Relaxed structures: Mg2CdZnO4

Hydrostatic pressure was applied to Mg2CdZnO4. The atoms and the lattice relaxed at each pressure.

Mg2CdZnO4 (R3m), relaxed in WC (SIESTA):
{"group": "R3m", "cell": {"a": 3.078, "c": 30.531}, "sites": [["Cd", "3a", 0, 0, 0.7501], ["Mg", "3a", 0, 0, 0.2503], ["Mg", "3a", 0, 0, 0.5039], ["O", "3a", 0, 0, 0.1326], ["O", "3a", 0, 0, 0.3678], ["O", "3a", 0, 0, 0.6223], ["O", "3a", 0, 0, 0.8771], ["Zn", "3a", 0, 0, 0.996]]}

Mg2CdZnO4 (R3m), at 1.5 GPa, relaxed in PBE (VASP):
{"group": "R3m", "cell": {"a": 3.092, "c": 30.801}, "sites": [["Cd", "3a", 0, 0, 0.7506], ["Mg", "3a", 0, 0, 0.2497], ["Mg", "3a", 0, 0, 0.5044], ["O", "3a", 0, 0, 0.1338], ["O", "3a", 0, 0, 0.3678], ["O", "3a", 0, 0, 0.6211], ["O", "3a", 0, 0, 0.8771], ["Zn", "3a", 0, 0, 0.9954]]}

Mg2CdZnO4 (R3m), at 1.5 GPa, relaxed in WC (SIESTA):
{"group": "R3m", "cell": {"a": 3.067, "c": 30.448}, "sites": [["Cd", "3a", 0, 0, 0.2499], ["Mg", "3a", 0, 0, 0.4961], ["Mg", "3a", 0, 0, 0.7497], ["O", "3a", 0, 0, 0.1229], ["O", "3a", 0, 0, 0.3778], ["O", "3a", 0, 0, 0.6322], ["O", "3a", 0, 0, 0.8674], ["Zn", "3a", 0, 0, 0.0041]]}

Mg2CdZnO4 (R3m), at 3 GPa, relaxed in PBE (VASP):
{"group": "R3m", "cell": {"a": 3.082, "c": 30.711}, "sites": [["Cd", "3a", 0, 0, 0.7507], ["Mg", "3a", 0, 0, 0.2497], ["Mg", "3a", 0, 0, 0.5045], ["O", "3a", 0, 0, 0.1338], ["O", "3a", 0, 0, 0.3678], ["O", "3a", 0, 0, 0.6211], ["O", "3a", 0, 0, 0.8771], ["Zn", "3a", 0, 0, 0.9953]]}

Mg2CdZnO4 (R3m), at 3 GPa, relaxed in WC (SIESTA):
{"group": "R3m", "cell": {"a": 3.057, "c": 30.367}, "sites": [["Cd", "3a", 0, 0, 0.7501], ["Mg", "3a", 0, 0, 0.2502], ["Mg", "3a", 0, 0, 0.504], ["O", "3a", 0, 0, 0.1327], ["O", "3a", 0, 0, 0.3678], ["O", "3a", 0, 0, 0.6222], ["O", "3a", 0, 0, 0.8772], ["Zn", "3a", 0, 0, 0.9958]]}

Mg2CdZnO4 (R3m), at 4.5 GPa, relaxed in PBE (VASP):
{"group": "R3m", "cell": {"a": 3.072, "c": 30.625}, "sites": [["Cd", "3a", 0, 0, 0.7507], ["Mg", "3a", 0, 0, 0.2497], ["Mg", "3a", 0, 0, 0.5045], ["O", "3a", 0, 0, 0.1339], ["O", "3a", 0, 0, 0.3677], ["O", "3a", 0, 0, 0.621], ["O", "3a", 0, 0, 0.8772], ["Zn", "3a", 0, 0, 0.9953]]}

Mg2CdZnO4 (R3m), at 4.5 GPa, relaxed in WC (SIESTA):
{"group": "R3m", "cell": {"a": 3.048, "c": 30.289}, "sites": [["Cd", "3a", 0, 0, 0.7501], ["Mg", "3a", 0, 0, 0.2502], ["Mg", "3a", 0, 0, 0.504], ["O", "3a", 0, 0, 0.1328], ["O", "3a", 0, 0, 0.3677], ["O", "3a", 0, 0, 0.6222], ["O", "3a", 0, 0, 0.8772], ["Zn", "3a", 0, 0, 0.9958]]}
